Relaxed structures: BaS3

In BaS3, one Ba atom in 8 (10-fold site) was replaced by K, Ca or La. All runs used one cell of 32 atoms, in which the atoms and the lattice relaxed.

BaS3 (P21212), relaxed in r2SCAN (VASP):
{"group": "P2_12_12", "cell": {"a": 8.498, "b": 10.055, "c": 5.083}, "sites": [["Ba", "2a", 0, 0, 0.0124], ["Ba", "2b", 0, 0.5, 0.9712], ["S", "4c", 0.1864, 0.2075, 0.5949], ["S", "4c", 0.2452, 0.0085, 0.5327], ["S", "4c", 0.2496, 0.2484, 0.9827]]}

BaS3 (P21212), relaxed in PBEsol (GPAW):
{"group": "P2_12_12", "cell": {"a": 8.444, "b": 9.818, "c": 4.96}, "sites": [["Ba", "2a", 0, 0, 0.0122], ["Ba", "2b", 0, 0.5, 0.9737], ["S", "4c", 0.1894, 0.2101, 0.5883], ["S", "4c", 0.2438, 0.0024, 0.5289], ["S", "4c", 0.2498, 0.7491, 0.0076]]}

BaS3 (P21212), relaxed in optPBE-vdW (VASP):
{"group": "P2_12_12", "cell": {"a": 8.477, "b": 10.12, "c": 5.108}, "sites": [["Ba", "2a", 0, 0, 0.0131], ["Ba", "2b", 0, 0.5, 0.9753], ["S", "4c", 0.185, 0.209, 0.5918], ["S", "4c", 0.2451, 0.0077, 0.5305], ["S", "4c", 0.2499, 0.249, 0.9848]]}

K substituting for Ba (10-fold site) in BaS3 (P21212), 1 in 8, relaxed in r2SCAN (VASP):
32
Lattice="-8.4421 -0.0271 -5.1174 8.4421 0.0271 -5.1174 -0.0315 -10.112 0" pbc="T T T"
K 0 0 -9.993
S -2.743 -7.09 -8.198
S 2.711 -3.022 -8.198
S -2.185 -5.11 -7.858
S 2.153 -5.002 -7.858
S 2.114 -10.05 -7.432
S -2.145 -0.062 -7.432
S 1.561 -8.07 -7.174
S -1.593 -2.042 -7.174
Ba -0.016 -5.056 -5.323
Ba 4.232 -5.113 -5.254
Ba -4.264 -4.999 -5.254
S -6.303 -7.562 -5.239
S 2.11 -7.581 -5.227
S 6.272 -2.55 -5.239
S -2.141 -2.531 -5.227
S -2.126 -7.576 -5.036
S 6.346 -7.533 -4.992
S -6.378 -2.579 -4.992
S 2.094 -2.536 -5.036
Ba 0 0 -5.047
Ba -4.313 -10.114 -4.919
Ba 4.282 0.002 -4.919
S -2.313 -7.231 -2.996
S 2.281 -2.881 -2.996
S -2.112 -5.181 -2.769
S 2.08 -4.931 -2.769
S 2.048 -9.964 -2.373
S -2.079 -0.148 -2.373
S 1.902 -7.925 -2.138
S -1.933 -2.187 -2.138
Ba -0.016 -5.056 -0.183

K substituting for Ba (10-fold site) in BaS3 (P21212), 1 in 8, relaxed in PBEsol (GPAW):
32
Lattice="-8.3902 -0.0254 -4.9913 8.3902 0.0254 -4.9913 -0.03 -9.8729 0" pbc="T T T"
K 0 0 -9.774
S -2.668 -6.968 -7.963
S 2.638 -2.904 -7.963
S -2.18 -4.941 -7.648
S 2.15 -4.932 -7.648
S 2.078 -9.859 -7.273
S -2.108 -0.014 -7.273
S 1.578 -7.842 -7.023
S -1.608 -2.031 -7.023
Ba -0.015 -4.936 -5.188
S -6.264 -7.383 -5.054
Ba 4.202 -4.971 -5.111
Ba -4.232 -4.901 -5.111
S 6.234 -2.489 -5.054
S -2.109 -7.409 -4.961
S 2.106 -7.393 -5.042
S -2.136 -2.48 -5.042
S 2.079 -2.464 -4.961
S 6.311 -7.369 -4.931
S -6.341 -2.504 -4.931
Ba 0 0 -4.913
Ba -4.248 -0.012 -4.816
Ba 4.248 0.012 -4.816
S -2.392 -7.065 -2.914
S 2.362 -2.808 -2.914
S -2.108 -5.007 -2.682
S 2.078 -4.866 -2.682
S 2.036 -9.787 -2.333
S -2.066 -0.086 -2.333
S 1.835 -7.732 -2.094
S -1.865 -2.14 -2.094
Ba -0.015 -4.936 -0.154

K substituting for Ba (10-fold site) in BaS3 (P21212), 1 in 8, relaxed in optPBE-vdW (VASP):
32
Lattice="-8.4136 -0.0277 -5.1432 8.4136 0.0277 -5.1432 -0.0319 -10.1868 0" pbc="T T T"
K 0 0 -10.043
S -2.74 -7.158 -8.223
S 2.708 -3.029 -8.223
S -2.179 -5.14 -7.889
S 2.147 -5.047 -7.889
S 2.105 -10.131 -7.479
S -2.137 -0.056 -7.479
S 1.548 -8.115 -7.23
S -1.58 -2.072 -7.23
S -6.281 -7.612 -5.255
Ba 4.218 -5.153 -5.284
Ba -0.016 -5.093 -5.336
Ba -4.25 -5.034 -5.284
S 6.249 -2.575 -5.255
S 2.107 -7.634 -5.245
S -2.139 -2.553 -5.245
S -2.117 -7.637 -5.073
S 2.085 -2.55 -5.073
Ba 0 0 -5.068
Ba -4.301 -10.189 -4.958
S 6.337 -7.596 -5.023
S -6.368 -2.591 -5.023
Ba 4.269 0.002 -4.958
S -2.319 -7.299 -2.998
S 2.287 -2.888 -2.998
S -2.109 -5.216 -2.774
S 2.077 -4.971 -2.774
S 2.034 -10.039 -2.396
S -2.066 -0.148 -2.396
S 1.845 -7.971 -2.157
S -1.877 -2.216 -2.157
Ba -0.016 -5.093 -0.165

Ca substituting for Ba (10-fold site) in BaS3 (P21212), 1 in 8, relaxed in r2SCAN (VASP):
32
Lattice="-8.384 -0.0132 -5.0609 8.384 0.0132 -5.0609 -0.0154 -9.9818 0" pbc="T T T"
Ca 0 0 -10.076
S -2.647 -7.113 -8.09
S 2.631 -2.869 -8.09
S -2.128 -5.121 -7.757
S 2.112 -4.861 -7.757
S 1.939 -9.869 -7.506
S -1.955 -0.112 -7.506
S 1.457 -7.883 -7.109
S -1.472 -2.099 -7.109
S 2.132 -7.507 -5.174
Ba -0.008 -4.991 -5.19
S -2.147 -2.475 -5.174
S -6.422 -7.563 -5.114
Ba -4.242 -4.999 -5.12
Ba 4.227 -4.982 -5.12
S 6.407 -2.419 -5.114
S -2.14 -7.473 -4.983
S 2.124 -2.509 -4.983
Ba 0 0 -4.988
Ba -4.248 -9.959 -4.934
S 6.398 -7.572 -4.945
S -6.414 -2.41 -4.945
Ba 4.233 -0.023 -4.934
S -2.614 -7.111 -2.985
S 2.598 -2.871 -2.985
S -2.161 -5.093 -2.685
S 2.146 -4.888 -2.685
S 1.895 -9.937 -2.286
S -1.911 -0.045 -2.286
S 1.59 -7.879 -2.079
S -1.605 -2.102 -2.079
Ba -0.008 -4.991 -0.162

Ca substituting for Ba (10-fold site) in BaS3 (P21212), 1 in 8, relaxed in PBEsol (GPAW):
32
Lattice="-8.3276 -0.0081 -4.9377 8.3276 0.0081 -4.9377 -0.0096 -9.7459 0" pbc="T T T"
Ca 0 0 -9.82
S -2.593 -6.968 -7.851
S 2.583 -2.778 -7.851
S -2.122 -4.933 -7.546
S 2.112 -4.813 -7.546
S 1.915 -9.696 -7.35
S -1.924 -0.05 -7.35
S 1.48 -7.668 -6.978
S -1.49 -2.078 -6.978
S 2.119 -7.328 -5.002
Ba -4.21 -4.874 -4.997
Ba -0.005 -4.873 -5.046
Ba 4.2 -4.872 -4.997
S -2.128 -2.418 -5.002
S -6.366 -7.369 -4.95
S 6.362 -7.4 -4.87
S -2.115 -7.302 -4.908
S 2.106 -2.443 -4.908
S 6.357 -2.377 -4.95
S -6.372 -2.346 -4.87
Ba 0 0 -4.873
Ba -4.212 -9.722 -4.826
Ba 4.202 -0.024 -4.826
S -2.559 -6.978 -2.873
S 2.549 -2.768 -2.873
S -2.155 -4.917 -2.602
S 2.145 -4.829 -2.602
S -1.896 -9.74 -2.251
S 1.887 -0.006 -2.251
S 1.568 -7.668 -2.056
S -1.577 -2.078 -2.056
Ba -0.005 -4.873 -0.149

Ca substituting for Ba (10-fold site) in BaS3 (P21212), 1 in 8, relaxed in optPBE-vdW (VASP):
32
Lattice="-8.3649 -0.015 -5.0808 8.3649 0.015 -5.0808 -0.0174 -10.0527 0" pbc="T T T"
Ca 0 0 -10.084
S -2.657 -7.173 -8.104
S 2.64 -2.88 -8.104
S -2.123 -5.144 -7.776
S 2.105 -4.909 -7.776
S 1.929 -9.947 -7.556
S -1.947 -0.106 -7.556
S 1.435 -7.925 -7.156
S -1.452 -2.128 -7.156
S 2.13 -7.56 -5.187
Ba -0.009 -5.026 -5.186
S -2.147 -2.493 -5.187
S -6.399 -7.608 -5.13
Ba -4.233 -5.034 -5.143
Ba 4.215 -5.018 -5.143
S 6.382 -2.445 -5.13
Ba -4.24 -10.024 -4.98
S 6.39 -7.633 -4.97
S -2.134 -7.531 -5.014
S 2.117 -2.521 -5.014
S -6.407 -2.42 -4.97
Ba 0 0 -5.003
Ba 4.223 -0.028 -4.98
S -2.611 -7.185 -2.974
S 2.594 -2.867 -2.974
S -2.157 -5.129 -2.683
S 2.14 -4.924 -2.683
S 1.885 -10.016 -2.297
S -1.903 -0.036 -2.297
S 1.595 -7.92 -2.111
S -1.612 -2.133 -2.111
Ba -0.009 -5.026 -0.15

La substituting for Ba (10-fold site) in BaS3 (P21212), 1 in 8, spin-polarized, relaxed in r2SCAN (VASP):
32
Lattice="-8.3864 0.0146 -5.0247 8.3864 -0.0146 -5.0247 0.0167 -10.017 0" pbc="T T T"
Ba 0.008 -5.008 -10.033
La 0 0 -10.004
S -2.494 -7.277 -7.949
S 2.511 -2.74 -7.949
S -2.14 -5.095 -7.671
S 2.156 -4.922 -7.671
S 2.036 -9.953 -7.536
S -2.019 -0.063 -7.536
S 1.67 -7.761 -7.159
S -1.653 -2.256 -7.159
Ba 0.008 -5.008 -5.261
S -6.368 -7.586 -5.085
S 2.115 -7.537 -5.138
Ba -4.187 -4.973 -5.062
Ba 4.204 -5.044 -5.062
S -2.098 -2.48 -5.138
S 6.385 -2.431 -5.085
Ba 0 0 -5.146
Ba 4.211 -9.96 -4.931
S 6.446 -7.622 -4.908
S -2.126 -7.502 -4.932
S 2.143 -2.515 -4.932
S -6.429 -2.395 -4.908
Ba -4.194 -0.057 -4.931
S -2.682 -7.072 -2.97
S 2.699 -2.945 -2.97
S -2.079 -5.111 -2.623
S 2.096 -4.906 -2.623
S 1.918 -9.968 -2.316
S -1.901 -0.049 -2.316
S 1.226 -8.052 -1.917
S -1.21 -1.965 -1.917

La substituting for Ba (10-fold site) in BaS3 (P21212), 1 in 8, spin-polarized, relaxed in PBEsol (GPAW):
32
Lattice="-8.3241 0.0219 -4.9046 8.3241 -0.0219 -4.9046 0.0258 -9.7774 0" pbc="T T T"
Ba 0.013 -4.889 -9.796
La 0 0 -9.772
S -2.48 -7.135 -7.725
S 2.506 -2.643 -7.725
S -2.124 -4.908 -7.465
S 2.149 -4.869 -7.465
S 2.014 -9.778 -7.368
S -1.988 0.001 -7.368
S 1.639 -7.543 -7.034
S -1.613 -2.234 -7.034
Ba 0.013 -4.889 -5.112
S 2.104 -7.347 -4.993
S -2.078 -2.43 -4.993
Ba 0 0 -5.002
S -6.303 -7.401 -4.898
S -2.091 -7.327 -4.865
Ba -4.156 -4.86 -4.943
Ba 4.182 -4.917 -4.943
S 2.117 -2.45 -4.865
S 6.328 -2.376 -4.898
Ba 4.184 -9.726 -4.817
S 6.406 -7.442 -4.83
S -6.381 -2.336 -4.83
Ba -4.159 -0.051 -4.817
S -2.59 -6.944 -2.854
S 2.615 -2.834 -2.854
S -2.065 -4.928 -2.546
S 2.091 -4.849 -2.546
S -1.851 -9.756 -2.273
S 1.877 -0.021 -2.273
S 1.313 -7.808 -1.925
S -1.287 -1.969 -1.925

La substituting for Ba (10-fold site) in BaS3 (P21212), 1 in 8, spin-polarized, relaxed in optPBE-vdW (VASP):
32
Lattice="-8.3716 0.0186 -5.0481 8.3716 -0.0186 -5.0481 0.0214 -10.0795 0" pbc="T T T"
Ba 0.011 -5.04 -10.061
La 0 0 -10.052
S -2.509 -7.345 -7.978
S 2.53 -2.734 -7.978
S -2.138 -5.109 -7.696
S 2.16 -4.971 -7.696
S 2.036 -10.031 -7.58
S -2.014 -0.048 -7.58
S 1.656 -7.783 -7.196
S -1.634 -2.296 -7.196
Ba 0.011 -5.04 -5.268
Ba 0 0 -5.165
S -6.342 -7.627 -5.098
S 2.114 -7.58 -5.14
Ba 4.198 -5.073 -5.089
Ba -4.177 -5.007 -5.089
S -2.092 -2.5 -5.14
S 6.364 -2.452 -5.098
Ba 4.204 -10.025 -4.972
S -2.112 -7.553 -4.966
S 2.133 -2.526 -4.966
Ba -4.182 -0.054 -4.972
S 6.436 -7.674 -4.948
S -6.415 -2.406 -4.948
S -2.679 -7.132 -2.967
S 2.7 -2.947 -2.967
S -2.07 -5.133 -2.626
S 2.092 -4.946 -2.626
S 1.928 -10.043 -2.337
S -1.907 -0.037 -2.337
S 1.241 -8.082 -1.951
S -1.219 -1.997 -1.951
